Relaxed structures: Mn2CoSb

In Mn2CoSb, every Co atom was replaced by Fe or Cu. Each began in the structure of Mn2CoSb, and the atoms and the lattice relaxed within its symmetry.

Mn2CoSb (F-43m), spin-polarized, relaxed in LDA (SIESTA):
{"group": "F-43m", "cell": {"a": 5.864}, "sites": [["Co", "4b", 0, 0, 0.5], ["Mn", "4a", 0, 0, 0], ["Mn", "4d", 0.25, 0.25, 0.75], ["Sb", "4c", 0.25, 0.25, 0.25]]}

Mn2FeSb (F-43m), spin-polarized, relaxed in LDA (SIESTA):
{"group": "F-43m", "cell": {"a": 5.852}, "sites": [["Fe", "4b", 0, 0, 0.5], ["Mn", "4a", 0, 0, 0], ["Mn", "4d", 0.25, 0.25, 0.75], ["Sb", "4c", 0.25, 0.25, 0.25]]}
